Monoclinic Sr2Mg2Zn2Si3Ge from first principles

Sr2Mg2Zn2Si3Ge was modelled from SrMgAuSi2 (I-4m2) by replacing 25% of the Si by Ge in an ordered pattern, then replacing Au by Zn.

How was it computed?
r2SCAN: meta-GGA DFT, gave the structure
PBEsol: plane-wave DFT, relaxed for itself
PET-MAD-S 1.6: machine-learned potential, relaxed for itself

Computing times, on virtual CPUs of a shared AMD EPYC server
Method | k-points | One run
r2SCAN | 6×6×6 | 2.2 min on 1 CPU
PBEsol | 6×6×6 | 74 s on 1 CPU
r2SCAN (second run) | 6×6×6 | 81 s on 1 CPU
HSE03 | 6×6×6 | 74 s on 6 CPUs
PET-MAD-S 1.6 | n/a | under 1 s on 1 CPU
One run is the wall time to compute the 10-atom cell from scratch, at fixed geometry with those k-points, plus any analysis of its bands, orbitals and charges, which differs between methods.

The density of states is a broadened average over interpolated bands, and can be 20% or more from the value at the Fermi level itself.

Where are the atoms?
The crystal is monoclinic (C2). Its primitive cell in POSCAR format:
Sr2Mg2Zn2Si3Ge
1.0
-4.3801 4.4091 0
-4.383 -4.4119 0
2.1915 2.206 5.4057
Mg Ge Si Sr Zn
2 1 3 2 2
Direct
0.7484 0.0005 0.5002
0.2516 0.4997 0.5002
0 0.3878 0.7755
0.5 0.8881 0.7763
0.5 0.112 0.224
0 0.6167 0.2334
0 0 0.9999
0.5 0.4988 0.9977
0.7454 0.5042 0.4964
0.2546 0.9922 0.4964

What does the calculation predict?
Property | r2SCAN | PBEsol | PET-MAD-S 1.6
Formation energy (eV/atom) | −0.386 | −0.362 | −0.412
Volume per atom (Å³) | 20.89 | 20.43 | 20.86
Bulk modulus (GPa) | n/a | 60 | 57
Density of states at E_F (states/eV per atom) | 0.19 | 0.27 | n/a
Shear modulus (GPa) | n/a | 38 | 41
Debye temperature from elasticity (K) | n/a | 367 | 380
Highest phonon at Γ (cm⁻¹) | 383 | 387 | 369

It has no band gap in r2SCAN. It has none in HSE03 either.

What is known of its stability?
At 0 K, r2SCAN finds no imaginary vibration at the zone centre.